Relaxed structures: HfW3C2

In HfW3C2, every Hf atom was replaced by Ti, Zr or Ta. Each began in the structure of HfW3C2, and the atoms and the lattice relaxed within its symmetry.

TiW3C2 (P63/mmc), held on the lattice of HfW3C2, relaxed in PBEsol (VASP):
{"group": "P6_3/mmc", "cell": {"a": 3.038, "c": 19.773}, "sites": [["C", "4f", "1/3", "2/3", 0.0674], ["Ti", "2b", 0, 0, 0.25], ["W", "2a", 0, 0, 0], ["W", "4f", "1/3", "2/3", 0.6279]]}
